Relaxed structures: MgCd7SSe7

In MgCd7SSe7, one Cd atom in 21 (site 6 of 7) was replaced by Al, Zn or Ga. All runs used one cell of 48 atoms, in which the atoms and the lattice relaxed.

MgCd7SSe7 (P3m1), relaxed in r2SCANh:
{"group": "P3m1", "cell": {"a": 4.296, "c": 27.99}, "sites": [["Cd", "1a", 0, 0, 0.3688], ["Cd", "1a", 0, 0, 0.6232], ["Cd", "1a", 0, 0, 0.8775], ["Cd", "1b", "1/3", "2/3", 0.005], ["Cd", "1b", "1/3", "2/3", 0.2517], ["Cd", "1b", "1/3", "2/3", 0.4961], ["Cd", "1b", "1/3", "2/3", 0.7504], ["Mg", "1a", 0, 0, 0.127], ["S", "1b", "1/3", "2/3", 0.3427], ["Se", "1a", 0, 0, 0.2191], ["Se", "1a", 0, 0, 0.4638], ["Se", "1a", 0, 0, 0.7181], ["Se", "1a", 0, 0, 0.9724], ["Se", "1b", "1/3", "2/3", 0.0998], ["Se", "1b", "1/3", "2/3", 0.5909], ["Se", "1b", "1/3", "2/3", 0.8452]]}

Al substituting for Cd (site 6 of 7) in MgCd7SSe7 (P3m1), 1 in 21, relaxed in r2SCAN:
{"group": "P31m", "cell": {"a": 7.461, "c": 27.931}, "sites": [["Al", "1a", 0, 0, 0.878], ["Cd", "1a", 0, 0, 0.369], ["Cd", "1a", 0, 0, 0.62], ["Cd", "2b", "1/3", "2/3", 0.3685], ["Cd", "2b", "1/3", "2/3", 0.6255], ["Cd", "2b", "1/3", "2/3", 0.8775], ["Cd", "3c", 0, 0.6654, 0.4963], ["Cd", "3c", 0, 0.6656, 0.2517], ["Cd", "3c", 0, 0.6673, 0.0034], ["Cd", "3c", 0, 0.6735, 0.75], ["Mg", "1a", 0, 0, 0.1277], ["Mg", "2b", "1/3", "2/3", 0.1259], ["S", "3c", 0, 0.6667, 0.3427], ["Se", "1a", 0, 0, 0.219], ["Se", "1a", 0, 0, 0.465], ["Se", "1a", 0, 0, 0.7165], ["Se", "1a", 0, 0, 0.9648], ["Se", "2b", "1/3", "2/3", 0.2177], ["Se", "2b", "1/3", "2/3", 0.4643], ["Se", "2b", "1/3", "2/3", 0.7224], ["Se", "2b", "1/3", "2/3", 0.9718], ["Se", "3c", 0, 0.6631, 0.5924], ["Se", "3c", 0, 0.6693, 0.0979], ["Se", "3c", 0, 0.6938, 0.8483]]}

Al substituting for Cd (site 6 of 7) in MgCd7SSe7 (P3m1), 1 in 21, relaxed in PBEsol:
{"group": "P31m", "cell": {"a": 7.402, "c": 27.721}, "sites": [["Al", "1a", 0, 0, 0.8776], ["Cd", "1a", 0, 0, 0.3691], ["Cd", "1a", 0, 0, 0.6201], ["Cd", "2b", "1/3", "2/3", 0.3687], ["Cd", "2b", "1/3", "2/3", 0.6253], ["Cd", "2b", "1/3", "2/3", 0.8774], ["Cd", "3c", 0, 0.6654, 0.2523], ["Cd", "3c", 0, 0.6655, 0.4964], ["Cd", "3c", 0, 0.6673, 0.0031], ["Cd", "3c", 0, 0.6732, 0.7498], ["Mg", "1a", 0, 0, 0.1279], ["Mg", "2b", "1/3", "2/3", 0.126], ["S", "3c", 0, 0.6667, 0.3432], ["Se", "1a", 0, 0, 0.2199], ["Se", "1a", 0, 0, 0.465], ["Se", "1a", 0, 0, 0.7163], ["Se", "1a", 0, 0, 0.9652], ["Se", "2b", "1/3", "2/3", 0.2184], ["Se", "2b", "1/3", "2/3", 0.4644], ["Se", "2b", "1/3", "2/3", 0.7219], ["Se", "2b", "1/3", "2/3", 0.9716], ["Se", "3c", 0, 0.6632, 0.5923], ["Se", "3c", 0, 0.6693, 0.0974], ["Se", "3c", 0, 0.6909, 0.8477]]}

Zn substituting for Cd (site 6 of 7) in MgCd7SSe7 (P3m1), 1 in 21, relaxed in r2SCAN:
{"group": "P31m", "cell": {"a": 7.427, "c": 27.948}, "sites": [["Cd", "1a", 0, 0, 0.3689], ["Cd", "1a", 0, 0, 0.6229], ["Cd", "2b", "1/3", "2/3", 0.3687], ["Cd", "2b", "1/3", "2/3", 0.6258], ["Cd", "2b", "1/3", "2/3", 0.8768], ["Cd", "3c", 0, 0.6658, 0.2511], ["Cd", "3c", 0, 0.666, 0.4969], ["Cd", "3c", 0, 0.6708, 0.7529], ["Cd", "3c", 0, 0.6713, 0.0028], ["Mg", "1a", 0, 0, 0.1264], ["Mg", "2b", "1/3", "2/3", 0.1251], ["S", "3c", 0, 0.6666, 0.3422], ["Se", "1a", 0, 0, 0.2185], ["Se", "1a", 0, 0, 0.4643], ["Se", "1a", 0, 0, 0.7178], ["Se", "1a", 0, 0, 0.9661], ["Se", "2b", "1/3", "2/3", 0.2175], ["Se", "2b", "1/3", "2/3", 0.4639], ["Se", "2b", "1/3", "2/3", 0.721], ["Se", "2b", "1/3", "2/3", 0.9718], ["Se", "3c", 0, 0.6646, 0.592], ["Se", "3c", 0, 0.6684, 0.0979], ["Se", "3c", 0, 0.6854, 0.848], ["Zn", "1a", 0, 0, 0.8774]]}

Zn substituting for Cd (site 6 of 7) in MgCd7SSe7 (P3m1), 1 in 21, relaxed in PBEsol:
{"group": "P31m", "cell": {"a": 7.37, "c": 27.73}, "sites": [["Cd", "1a", 0, 0, 0.3771], ["Cd", "1a", 0, 0, 0.6309], ["Cd", "2b", "1/3", "2/3", 0.1235], ["Cd", "2b", "1/3", "2/3", 0.3743], ["Cd", "2b", "1/3", "2/3", 0.6311], ["Cd", "3c", 0, 0.3287, 0.9976], ["Cd", "3c", 0, 0.3294, 0.2473], ["Cd", "3c", 0, 0.3339, 0.503], ["Cd", "3c", 0, 0.3343, 0.7483], ["Mg", "1a", 0, 0, 0.8734], ["Mg", "2b", "1/3", "2/3", 0.8749], ["S", "3c", 0, 0.3334, 0.6573], ["Se", "1a", 0, 0, 0.0342], ["Se", "1a", 0, 0, 0.2822], ["Se", "1a", 0, 0, 0.5356], ["Se", "1a", 0, 0, 0.7807], ["Se", "2b", "1/3", "2/3", 0.0286], ["Se", "2b", "1/3", "2/3", 0.2792], ["Se", "2b", "1/3", "2/3", 0.5359], ["Se", "2b", "1/3", "2/3", 0.7818], ["Se", "3c", 0, 0.3153, 0.1523], ["Se", "3c", 0, 0.3316, 0.9026], ["Se", "3c", 0, 0.3353, 0.408], ["Zn", "1a", 0, 0, 0.123]]}

Zn substituting for Cd (site 6 of 7) in MgCd7SSe7 (P3m1), 1 in 21, relaxed in r2SCANh:
{"group": "P31m", "cell": {"a": 7.416, "c": 27.905}, "sites": [["Cd", "1a", 0, 0, 0.369], ["Cd", "1a", 0, 0, 0.623], ["Cd", "2b", "1/3", "2/3", 0.3688], ["Cd", "2b", "1/3", "2/3", 0.6257], ["Cd", "2b", "1/3", "2/3", 0.8768], ["Cd", "3c", 0, 0.6658, 0.2511], ["Cd", "3c", 0, 0.666, 0.4969], ["Cd", "3c", 0, 0.6707, 0.7528], ["Cd", "3c", 0, 0.6712, 0.0028], ["Mg", "1a", 0, 0, 0.1264], ["Mg", "2b", "1/3", "2/3", 0.1251], ["S", "3c", 0, 0.6666, 0.3422], ["Se", "1a", 0, 0, 0.2185], ["Se", "1a", 0, 0, 0.4643], ["Se", "1a", 0, 0, 0.7179], ["Se", "1a", 0, 0, 0.9662], ["Se", "2b", "1/3", "2/3", 0.2176], ["Se", "2b", "1/3", "2/3", 0.464], ["Se", "2b", "1/3", "2/3", 0.7209], ["Se", "2b", "1/3", "2/3", 0.9717], ["Se", "3c", 0, 0.6647, 0.592], ["Se", "3c", 0, 0.6683, 0.0979], ["Se", "3c", 0, 0.685, 0.848], ["Zn", "1a", 0, 0, 0.8774]]}

Ga substituting for Cd (site 6 of 7) in MgCd7SSe7 (P3m1), 1 in 21, relaxed in r2SCAN (doubtful: the k-mesh, or the interpolation on it, may be too coarse):
{"group": "P31m", "cell": {"a": 7.446, "c": 28.026}, "sites": [["Cd", "1a", 0, 0, 0.3689], ["Cd", "1a", 0, 0, 0.6223], ["Cd", "2b", "1/3", "2/3", 0.3688], ["Cd", "2b", "1/3", "2/3", 0.6239], ["Cd", "2b", "1/3", "2/3", 0.8778], ["Cd", "3c", 0, 0.6662, 0.2519], ["Cd", "3c", 0, 0.6663, 0.4962], ["Cd", "3c", 0, 0.6686, 0.7506], ["Cd", "3c", 0, 0.6689, 0.0045], ["Ga", "1a", 0, 0, 0.8765], ["Mg", "1a", 0, 0, 0.1274], ["Mg", "2b", "1/3", "2/3", 0.1267], ["S", "3c", 0, 0.6666, 0.3426], ["Se", "1a", 0, 0, 0.2189], ["Se", "1a", 0, 0, 0.4642], ["Se", "1a", 0, 0, 0.7178], ["Se", "1a", 0, 0, 0.9675], ["Se", "2b", "1/3", "2/3", 0.2183], ["Se", "2b", "1/3", "2/3", 0.464], ["Se", "2b", "1/3", "2/3", 0.7196], ["Se", "2b", "1/3", "2/3", 0.9722], ["Se", "3c", 0, 0.6656, 0.5915], ["Se", "3c", 0, 0.6678, 0.0989], ["Se", "3c", 0, 0.6778, 0.8468]]}

Ga substituting for Cd (site 6 of 7) in MgCd7SSe7 (P3m1), 1 in 21, relaxed in PBEsol (doubtful: the k-mesh, or the interpolation on it, may be too coarse):
{"group": "P31m", "cell": {"a": 7.392, "c": 27.788}, "sites": [["Cd", "1a", 0, 0, 0.369], ["Cd", "1a", 0, 0, 0.6218], ["Cd", "2b", "1/3", "2/3", 0.3689], ["Cd", "2b", "1/3", "2/3", 0.624], ["Cd", "2b", "1/3", "2/3", 0.8779], ["Cd", "3c", 0, 0.6659, 0.2524], ["Cd", "3c", 0, 0.6662, 0.4963], ["Cd", "3c", 0, 0.6688, 0.0039], ["Cd", "3c", 0, 0.6693, 0.7504], ["Ga", "1a", 0, 0, 0.8763], ["Mg", "1a", 0, 0, 0.1276], ["Mg", "2b", "1/3", "2/3", 0.1265], ["S", "3c", 0, 0.6666, 0.3431], ["Se", "1a", 0, 0, 0.2198], ["Se", "1a", 0, 0, 0.4644], ["Se", "1a", 0, 0, 0.7174], ["Se", "1a", 0, 0, 0.967], ["Se", "2b", "1/3", "2/3", 0.2189], ["Se", "2b", "1/3", "2/3", 0.4642], ["Se", "2b", "1/3", "2/3", 0.7197], ["Se", "2b", "1/3", "2/3", 0.9721], ["Se", "3c", 0, 0.6652, 0.5916], ["Se", "3c", 0, 0.6682, 0.0982], ["Se", "3c", 0, 0.6781, 0.8466]]}
